Li2Mg2SbP (P4mm)

This crystal was derived from Li2Mg2SbBi (P4mm) by replacing Bi by P.

How was it computed?
We optimised the atoms and lattice with plane-wave HSE06 in VASP, keeping the symmetry. For comparison we relaxed it with the machine-learned potential PET-OMat-S and SCAN (VASP).

Computing times, on virtual CPUs of a shared Intel Xeon server
Method | k-points | One run
HSE06 (VASP) | 5×5×3 | not given
r2SCAN (VASP) | 6×6×4 | not given
SCAN (VASP) | 6×6×4 | not given
TASK (GPAW) | 6×6×4 | 69 s on 2 CPUs
DD-r2SCANH (VASP) | 3×3×2 | not given
PET-OMat-S | n/a | under 1 s on 1 CPU
One run is the wall time to compute the 6-atom cell from scratch, at fixed geometry with those k-points, plus any analysis of its bands, orbitals and charges, which differs between methods. One run of DD-r2SCANH (VASP) leaves out the run for its permittivity. Semilocal runs correct the energies, forces and stresses of HSE06 (VASP) for a coarse k-mesh, and a single run's time leaves them out.

A machine-learned potential finds that this structure, once disturbed, distorts and gains at least 87 meV per atom. Spin-orbit coupling is left out of the properties listed below, though the crystal holds Sb. The formation energy's elemental references include orthorhombic P.

Where are the atoms?
data_Li2Mg2SbP
_symmetry_space_group_name_H-M 'P4mm'
_symmetry_Int_Tables_number 99
_cell_length_a 4.339
_cell_length_b 4.339
_cell_length_c 6.806
_cell_angle_alpha 90
_cell_angle_beta 90
_cell_angle_gamma 90
loop_
_atom_site_label
_atom_site_fract_x
_atom_site_fract_y
_atom_site_fract_z
Li1 0 0 0.0398
Li2 0.5 0.5 0.2911
Mg1 0 0.5 0.6329
Sb1 0.5 0.5 0.8976
P1 0 0 0.4178

What does the calculation predict?
Property | HSE06 | PET-OMat-S | SCAN
Band gap (eV) | 1.28 | n/a | 1.10
Formation energy (eV/atom) | −0.618 | −0.530 | −0.616
Volume per atom (Å³) | 21.36 | 21.63 | 21.37
Highest TO phonon at Γ (cm⁻¹) | n/a | 363 | n/a

In HSE06 the gap is indirect. TASK in the program GPAW disagrees on the band gap, giving 1.81 eV. Local-orbital PBEsol+D3 in the program SIESTA disagrees on the band gap, giving 0.67 eV.

What is known of its stability?
At 0 K, PBEsol in the program VASP finds it unstable, with imaginary vibration at the zone centre (down to 102i cm⁻¹).